Relaxed structures: Cu5Zn2Al

The outermost plane of Al on both faces of a (100) film of Cu5Zn2Al was replaced by Ga, In or Sn. The film has 32 atoms in its cell. They relaxed, at the in-plane lattice that an earlier step gave it.

A (100) film of Cu5Zn2Al, about 7 Å thick ({110} on the underlying tetragonal axes), relaxed in PBEsol:
32
Lattice="14.05 0 0 0 3.7169 0 0 0 18.5752" pbc="T T F"
Zn 3.394 1.858 6.42
Zn 10.656 1.858 6.42
Al 0 1.858 6.538
Cu 7.025 1.858 6.548
Cu 1.665 0 6.636
Cu 5.163 0 6.558
Cu 8.887 0 6.558
Cu 12.385 0 6.636
Al 7.025 0 8.207
Cu 5.22 1.858 8.273
Cu 8.83 1.858 8.273
Zn 3.434 0 8.363
Zn 10.616 0 8.363
Cu 0 0 8.516
Cu 1.696 1.858 8.472
Cu 12.354 1.858 8.472
Cu 5.329 0 10.104
Cu 8.721 0 10.104
Cu 7.025 1.858 10.059
Zn 3.591 1.858 10.212
Zn 10.459 1.858 10.212
Cu 1.805 0 10.302
Cu 12.245 0 10.302
Al 0 1.858 10.368
Cu 5.36 1.858 11.94
Cu 8.69 1.858 11.94
Cu 0 0 12.027
Al 7.025 0 12.038
Cu 1.862 1.858 12.017
Cu 12.188 1.858 12.017
Zn 3.631 0 12.155
Zn 10.419 0 12.155

A (100) film of Cu5Zn2Al, about 7 Å thick ({110} on the underlying tetragonal axes), relaxed in r2SCAN:
32
Lattice="14.05 0 0 0 3.7169 0 0 0 18.5752" pbc="T T F"
Zn 3.365 1.858 6.406
Zn 10.685 1.858 6.406
Cu 5.139 0 6.535
Cu 8.911 0 6.535
Al 0 1.858 6.538
Cu 7.025 1.858 6.519
Cu 1.647 0 6.624
Cu 12.404 0 6.624
Al 7.025 0 8.172
Cu 5.215 1.858 8.248
Cu 8.835 1.858 8.248
Zn 3.42 0 8.36
Zn 10.63 0 8.36
Cu 0 0 8.537
Cu 1.685 1.858 8.489
Cu 12.365 1.858 8.489
Cu 7.025 1.858 10.039
Cu 5.34 0 10.086
Cu 8.71 0 10.086
Zn 3.605 1.858 10.215
Zn 10.445 1.858 10.215
Cu 1.81 0 10.327
Cu 12.24 0 10.327
Al 0 1.858 10.403
Al 7.025 0 12.037
Cu 1.886 1.858 12.041
Cu 5.378 1.858 11.951
Cu 8.672 1.858 11.951
Cu 12.164 1.858 12.041
Cu 0 0 12.057
Zn 3.66 0 12.169
Zn 10.39 0 12.169

A (100) film of Cu5Zn2Al, about 7 Å thick ({110} on the underlying tetragonal axes), with Ga for the outermost Al, relaxed in PBEsol:
32
Lattice="14.05 0 0 0 3.7169 0 0 0 18.7366" pbc="T T F"
Ga 0 1.858 6.54
Zn 3.36 1.858 6.516
Zn 10.69 1.858 6.516
Cu 5.145 0 6.623
Cu 8.905 0 6.623
Cu 7.025 1.858 6.611
Cu 1.601 0 6.731
Cu 12.449 0 6.731
Al 7.025 0 8.257
Cu 5.203 1.858 8.318
Cu 8.847 1.858 8.318
Zn 3.405 0 8.443
Zn 10.645 0 8.443
Cu 1.678 1.858 8.579
Cu 12.373 1.858 8.579
Cu 0 0 8.676
Cu 7.025 1.858 10.06
Cu 5.347 0 10.158
Cu 8.703 0 10.158
Zn 3.62 1.858 10.293
Zn 10.43 1.858 10.293
Cu 1.822 0 10.419
Cu 12.228 0 10.419
Al 0 1.858 10.48
Cu 5.424 1.858 12.005
Cu 8.626 1.858 12.005
Cu 0 0 12.126
Cu 1.88 1.858 12.113
Cu 12.17 1.858 12.113
Zn 3.665 0 12.221
Ga 7.025 0 12.197
Zn 10.385 0 12.221

A (100) film of Cu5Zn2Al, about 7 Å thick ({110} on the underlying tetragonal axes), with Ga for the outermost Al, relaxed in r2SCAN:
32
Lattice="14.05 0 0 0 3.7169 0 0 0 18.7366" pbc="T T F"
Ga 0 1.858 6.536
Zn 3.343 1.858 6.503
Zn 10.707 1.858 6.503
Cu 5.127 0 6.602
Cu 8.923 0 6.602
Cu 7.025 1.858 6.586
Cu 1.591 0 6.715
Cu 12.459 0 6.715
Al 7.025 0 8.231
Cu 5.202 1.858 8.298
Cu 8.848 1.858 8.298
Zn 3.395 0 8.442
Zn 10.655 0 8.442
Cu 1.671 1.858 8.59
Cu 12.379 1.858 8.59
Cu 0 0 8.686
Cu 5.354 0 10.147
Cu 8.696 0 10.147
Cu 7.025 1.858 10.051
Zn 3.63 1.858 10.295
Zn 10.42 1.858 10.295
Cu 1.823 0 10.438
Cu 12.227 0 10.438
Al 0 1.858 10.506
Cu 5.434 1.858 12.022
Cu 8.617 1.858 12.022
Cu 1.898 1.858 12.135
Cu 12.152 1.858 12.135
Cu 0 0 12.151
Zn 3.682 0 12.234
Ga 7.025 0 12.201
Zn 10.368 0 12.234

A (100) film of Cu5Zn2Al, about 7 Å thick ({110} on the underlying tetragonal axes), with In for the outermost Al, relaxed in PBEsol:
32
Lattice="14.05 0 0 0 3.7169 0 0 0 18.7366" pbc="T T F"
In 0 1.858 6.159
Zn 3.564 1.858 6.495
Zn 10.486 1.858 6.495
Cu 1.849 0 6.648
Cu 12.201 0 6.648
Cu 5.264 0 6.69
Cu 8.786 0 6.69
Cu 7.025 1.858 6.711
Cu 0 0 8.448
Al 7.025 0 8.447
Cu 1.723 1.858 8.438
Cu 12.327 1.858 8.438
Zn 3.492 0 8.454
Zn 10.558 0 8.454
Cu 5.262 1.858 8.467
Cu 8.788 1.858 8.467
Cu 1.763 0 10.269
Cu 5.302 0 10.298
Cu 8.748 0 10.298
Cu 12.287 0 10.269
Al 0 1.858 10.29
Zn 3.533 1.858 10.283
Cu 7.025 1.858 10.289
Zn 10.517 1.858 10.283
Cu 0 0 12.026
Cu 1.761 1.858 12.047
Cu 12.289 1.858 12.047
Cu 5.176 1.858 12.088
Cu 8.875 1.858 12.088
Zn 3.461 0 12.242
Zn 10.589 0 12.242
In 7.025 0 12.578

A (100) film of Cu5Zn2Al, about 7 Å thick ({110} on the underlying tetragonal axes), with In for the outermost Al, relaxed in r2SCAN:
32
Lattice="14.05 0 0 0 3.7169 0 0 0 18.7366" pbc="T T F"
In 0 1.858 6.133
Zn 3.557 1.858 6.477
Zn 10.493 1.858 6.477
Cu 1.851 0 6.628
Cu 12.199 0 6.628
Cu 5.255 0 6.67
Cu 8.795 0 6.67
Cu 7.025 1.858 6.693
Zn 3.487 0 8.449
Al 7.025 0 8.43
Zn 10.564 0 8.449
Cu 1.718 1.858 8.44
Cu 12.332 1.858 8.44
Cu 0 0 8.452
Cu 5.262 1.858 8.456
Cu 8.788 1.858 8.456
Cu 1.763 0 10.28
Cu 5.307 0 10.297
Cu 8.743 0 10.297
Cu 12.287 0 10.28
Al 0 1.858 10.306
Zn 3.538 1.858 10.288
Cu 7.025 1.858 10.284
Zn 10.512 1.858 10.288
Cu 0 0 12.044
Cu 1.77 1.858 12.066
Cu 5.174 1.858 12.108
Cu 8.876 1.858 12.108
Cu 12.28 1.858 12.066
Zn 3.468 0 12.259
Zn 10.582 0 12.259
In 7.025 0 12.603

A (100) film of Cu5Zn2Al, about 7 Å thick ({110} on the underlying tetragonal axes), with Sn for the outermost Al, relaxed in PBEsol:
32
Lattice="14.05 0 0 0 3.7169 0 0 0 18.7366" pbc="T T F"
Sn 0 1.858 6.062
Zn 3.615 1.858 6.512
Zn 10.435 1.858 6.512
Cu 1.895 0 6.647
Cu 12.155 0 6.647
Cu 5.294 0 6.71
Cu 8.756 0 6.71
Cu 7.025 1.858 6.728
Cu 0 0 8.359
Cu 1.717 1.858 8.4
Cu 12.333 1.858 8.4
Zn 3.519 0 8.466
Al 7.025 0 8.482
Zn 10.531 0 8.466
Cu 5.289 1.858 8.507
Cu 8.761 1.858 8.507
Cu 1.736 0 10.23
Cu 12.314 0 10.23
Cu 5.308 0 10.337
Cu 8.742 0 10.337
Al 0 1.858 10.254
Zn 3.506 1.858 10.27
Zn 10.544 1.858 10.27
Cu 7.025 1.858 10.377
Cu 0 0 12.009
Cu 1.731 1.858 12.026
Cu 12.319 1.858 12.026
Cu 5.13 1.858 12.09
Cu 8.92 1.858 12.09
Zn 3.41 0 12.225
Zn 10.64 0 12.225
Sn 7.025 0 12.675

A (100) film of Cu5Zn2Al, about 7 Å thick ({110} on the underlying tetragonal axes), with Sn for the outermost Al, relaxed in r2SCAN:
32
Lattice="14.05 0 0 0 3.7169 0 0 0 18.7366" pbc="T T F"
Sn 0 1.858 6.047
Zn 3.615 1.858 6.495
Zn 10.435 1.858 6.495
Cu 1.897 0 6.626
Cu 12.153 0 6.626
Cu 5.286 0 6.69
Cu 8.764 0 6.69
Cu 7.025 1.858 6.709
Cu 0 0 8.359
Cu 1.712 1.858 8.4
Cu 12.338 1.858 8.4
Zn 3.514 0 8.461
Al 7.025 0 8.465
Zn 10.536 0 8.461
Cu 5.291 1.858 8.499
Cu 8.759 1.858 8.499
Cu 1.734 0 10.238
Cu 12.316 0 10.238
Cu 5.313 0 10.337
Cu 8.737 0 10.337
Al 0 1.858 10.272
Zn 3.511 1.858 10.276
Zn 10.539 1.858 10.276
Cu 7.025 1.858 10.378
Cu 0 0 12.028
Cu 1.739 1.858 12.046
Cu 12.311 1.858 12.046
Cu 5.128 1.858 12.111
Cu 8.922 1.858 12.111
Zn 3.41 0 12.241
Zn 10.64 0 12.241
Sn 7.025 0 12.69
